Cubic ScPdZnAl from first principles

The starting structure is that of ScAg2In (Fm-3m), with Ag replaced by equal parts of Pd and Zn and In replaced by Al in one ordered arrangement.

PBE: plane-wave DFT (GPAW), gave the structure
PET-OMAD-S: machine-learned potential, relaxed for itself

Computing times, on virtual CPUs of a shared server
Method | k-points | One run
PBE (GPAW) | 10×10×10 | 47 s on 2 CPUs
PET-OMAD-S | n/a | under 1 s on 1 CPU
One run is the wall time to compute the 4-atom cell from scratch, at fixed geometry with those k-points, plus any analysis of its bands, orbitals and charges, which differs between methods.

The density of states is a broadened average over interpolated bands, and can be 20% or more from the value at the Fermi level itself. The Fermi velocity is from interpolated bands, which at times puts it 10 to 20% too low.

The crystal is cubic (F-43m). Its primitive cell in extended XYZ format, in Å:
4
Lattice="0 3.1959 3.1959 3.1959 0 3.1959 3.1959 3.1959 0" pbc="T T T"
Al 0 0 0
Sc 3.196 3.196 3.196
Zn 4.794 4.794 4.794
Pd 1.598 1.598 1.598

Property | PBE | PET-OMAD-S
Formation energy (eV/atom) | −0.657 | −0.687
Volume per atom (Å³) | 16.32 | 15.68
Bulk modulus (GPa) | n/a | 112
Density of states at E_F (states/eV per atom) | 0.43 | n/a
Shear modulus (GPa) | n/a | 36
Debye temperature from elasticity (K) | n/a | 315
Highest phonon at Γ (cm⁻¹) | n/a | 266
Mean Fermi velocity (10⁵ m/s) | 5.3 | n/a

It has no band gap in PBE.

At 0 K, PBE in the program Quantum ESPRESSO finds no imaginary vibration at the zone centre.